Relaxed structures: MnFe2Ni9

A uniaxial stress strained MnFe2Ni9 along [11-20]. Positive strain is tensile. Indices refer to the conventional cell of the ordered crystal (P-3m1). On the cubic axes of the simpler crystal in which Mn and Fe aren't told apart, [11-20] is of the type <110>. The atoms and the rest of the lattice relaxed, so that the only stress is the imposed one.

MnFe2Ni9 (P-3m1), -1.5% uniaxial strain along [11-20], spin-polarized, relaxed in PBEsol:
{"group": "C2/m", "cell": {"a": 8.609, "b": 4.869, "c": 6.073, "beta": 90.48}, "sites": [["Fe", "4i", 0.1665, 0.5, 0.3317], ["Mn", "2a", 0, 0, 0], ["Ni", "2b", 0, 0.5, 0], ["Ni", "4e", 0.25, 0.25, 0], ["Ni", "4i", 0.1677, 0, 0.3353], ["Ni", "8j", 0.0838, 0.2511, 0.6648]]}

MnFe2Ni9 (P-3m1), +1.5% uniaxial strain along [11-20], spin-polarized, relaxed in PBEsol:
{"group": "C2/m", "cell": {"a": 8.512, "b": 5.017, "c": 6.041, "beta": 90.52}, "sites": [["Fe", "4i", 0.1669, 0.5, 0.6684], ["Mn", "2a", 0, 0, 0], ["Ni", "2b", 0, 0.5, 0], ["Ni", "4e", 0.25, 0.25, 0], ["Ni", "4i", 0.1674, 0, 0.6647], ["Ni", "8j", 0.0838, 0.2516, 0.3353]]}

MnFe2Ni9 (P-3m1), +3% uniaxial strain along [11-20], spin-polarized, relaxed in PBEsol:
{"group": "C2/m", "cell": {"a": 8.461, "b": 5.091, "c": 6.025, "beta": 91.03}, "sites": [["Fe", "4i", 0.1671, 0.5, 0.6684], ["Mn", "2a", 0, 0, 0], ["Ni", "2b", 0, 0.5, 0], ["Ni", "4e", 0.25, 0.25, 0], ["Ni", "4i", 0.1672, 0, 0.6647], ["Ni", "8j", 0.0838, 0.252, 0.3354]]}

MnFe2Ni9 (P-3m1), +3% uniaxial strain along [11-20], other dimensions held, spin-polarized, relaxed in PBEsol:
{"group": "C2/m", "cell": {"a": 8.561, "b": 5.091, "c": 6.057, "beta": 90.0}, "sites": [["Fe", "4i", 0.1668, 0.5, 0.3315], ["Mn", "2a", 0, 0, 0], ["Ni", "2b", 0, 0.5, 0], ["Ni", "4e", 0.25, 0.25, 0], ["Ni", "4i", 0.1674, 0, 0.3356], ["Ni", "8j", 0.0839, 0.2519, 0.6646]]}
